Computed properties of Ta2NbC3 (Immm)

The starting structure is that of TaC (Fm-3m), with 1/3 of the Ta replaced by Nb in one ordered arrangement.

How was it computed?
Structure relaxed by PBE in the program Quantum ESPRESSO. Relaxed separately: the machine-learned potential PET-OMat-S.

Computing times, on virtual CPUs of a shared server
Method | k-points | One run
PBE (Quantum ESPRESSO) | 12×12×12 | 6.4 min on 8 CPUs
PET-OMat-S | n/a | under 1 s on 1 CPU
One run is the wall time to compute the 6-atom cell from scratch, at fixed geometry with those k-points, plus any analysis of its bands, orbitals and charges, which differs between methods.

The density of states is a broadened average over interpolated bands, and can be 20% or more from the value at the Fermi level itself. The formation energy's elemental references include diamond-cubic C.

Where are the atoms?
The crystal is orthorhombic (Immm). Its primitive cell in fractional coordinates:
a, b, c = 3.166, 4.479, 5.486 Å; α, β, γ = 114.09°, 106.77°, 90°
C 0.3307 0.8307 0.6614
C 0.6693 0.1693 0.3386
C 0 0.5 0
Nb 0 0 0
Ta 0.3348 0.3348 0.6695
Ta 0.6652 0.6652 0.3305

What does the calculation predict?
Property | Method and value
Formation energy (eV/atom) | PBE gives −0.650, PET-OMat-S gives −0.605
Volume per atom (Å³) | PBE gives 11.23, PET-OMat-S gives 11.30
Bulk modulus (GPa) | PET-OMat-S gives 307
Density of states at E_F (states/eV per atom) | PBE gives 0.32

It has no band gap in PBE, and the states at the Fermi level are mainly Ta d and Nb d.

What is known of its stability?
At 0 K, PET-OMat-S finds no imaginary vibration in a supercell of 24 atoms.